Relaxed structures: V5S4

Films of V5S4 with (110) faces were cut to different thicknesses. Each has the bulk's composition, and bare surfaces. The in-plane lattice was held at the bulk's, and all atoms relaxed.

The (110) surface of V5S4 (I4/m), 6.3 Å film, relaxed in PBEsol:
9
Lattice="6.4538 -0.001 0 -0.7519 3.0242 0 0 0 17.1933" pbc="T T F"
S 4.847 1.205 6.482
V 0.454 0.113 6.738
S 1.685 2.024 7.257
V 3.743 2.536 8.119
V -0.376 1.512 8.597
V 1.959 0.487 9.074
S 4.017 0.999 9.936
V 5.248 2.91 10.455
S 0.855 1.818 10.711

The (110) surface of V5S4 (I4/m), 12.5 Å film, relaxed in PBEsol:
18
Lattice="6.4538 -0.001 0 -0.7519 3.0242 0 0 0 23.4572" pbc="T T F"
S 4.842 1.204 6.459
V 0.433 0.108 6.771
S 1.677 2.023 7.249
V 3.732 2.533 8.123
V 6.056 1.506 8.58
V 1.963 0.488 9.09
S 4.041 1.005 9.903
V 5.224 2.904 10.645
S 0.899 1.829 10.678
V 0.102 1.631 12.812
S 4.427 2.706 12.78
S 2.037 0.506 13.555
V 4.115 1.023 14.367
V 0.022 0.006 14.877
V 1.594 2.002 15.334
S 3.649 2.513 16.208
V 5.645 1.404 16.686
S 1.236 0.307 16.999

The (110) surface of V5S4 (I4/m), 18.8 Å film, relaxed in PBEsol:
27
Lattice="6.4538 -0.001 0 -0.7519 3.0242 0 0 0 29.7211" pbc="T T F"
S 4.829 1.201 6.462
V 0.425 0.106 6.768
S 1.664 2.019 7.252
V 3.723 2.531 8.116
V 6.046 1.503 8.58
V 1.948 0.484 9.098
S 4.027 1.001 9.903
V 5.205 2.9 10.629
S 0.889 1.827 10.679
V 0.095 1.629 12.832
S 4.421 2.705 12.767
S 2.031 0.505 13.54
V 4.118 1.024 14.372
V 0 0 14.861
V 1.584 1.999 15.349
S 3.671 2.518 16.181
V 5.607 1.394 16.89
S 1.281 0.319 16.954
S 4.813 1.197 19.042
V 0.496 0.123 19.092
S 1.675 2.022 19.818
V 3.754 2.539 20.623
V -0.344 1.52 21.141
V 1.979 0.492 21.605
S 4.038 1.004 22.469
V 5.277 2.917 22.953
S 0.873 1.822 23.26
